Y3Pd3Zn2Cd (Amm2)

This crystal was derived from YPdZn (P-62m) by replacing 33.3% of the Zn by Cd in an ordered pattern.

How was it computed?
r2SCAN: meta-GGA DFT (VASP), gave the structure
HSE06: hybrid DFT (VASP), at the r2SCAN geometry
PBEsol: plane-wave DFT (GPAW), relaxed for itself

Computing times, on virtual CPUs of a shared AMD EPYC server
Method | k-points | One run
r2SCAN (VASP) | 5×5×8 | not given
r2SCAN (GPAW) | 5×5×8 | 8.1 min on 8 CPUs
PBEsol (GPAW) | 5×5×8 | 3.2 min on 6 CPUs
HSE06 (VASP) | 6×6×8 | not given
One run is the wall time to compute the 9-atom cell from scratch, at fixed geometry with those k-points, plus any analysis of its bands, orbitals and charges, which differs between methods. HSE06 (VASP) takes its exact exchange from every second k-point along each axis.

HSE06 tends to make a metal's bands too wide and its moments too large, so a GGA is often nearer to measurement. The density of states is a broadened average over interpolated bands, and can be 20% or more from the value at the Fermi level itself. The k-mesh alone can make changes of about 3% in the density of states, so its trend here is hardly resolved.

Where are the atoms?
data_Y3Pd3Zn2Cd
_symmetry_space_group_name_H-M 'Amm2'
_symmetry_Int_Tables_number 38
_cell_length_a 3.884
_cell_length_b 12.673
_cell_length_c 7.403
_cell_angle_alpha 90
_cell_angle_beta 90
_cell_angle_gamma 90
loop_
_atom_site_label
_atom_site_fract_x
_atom_site_fract_y
_atom_site_fract_z
Cd1 0.5 0 0.7521
Zn1 0.5 0.1276 0.1237
Y1 0 0 0.3971
Y2 0 0.2932 0.2974
Pd1 0 0 0.0189
Pd2 0.5 0.1681 0.4949

What does the calculation predict?
Property | Method and value
Formation energy (eV/atom) | r2SCAN gives −0.761, PBEsol gives −0.727
Volume per atom (Å³) | r2SCAN gives 20.24, PBEsol gives 19.59
Density of states within 0.4 eV of E_F (states/eV per atom) | r2SCAN gives 0.64, HSE06 gives 0.54, PBEsol gives 0.66

It has no band gap in r2SCAN. It has none in HSE06 either.

What is known of its stability?
At 0 K, the machine-learned potential PET-MAD-S 1.6 finds no imaginary vibration in a supercell of 18 atoms.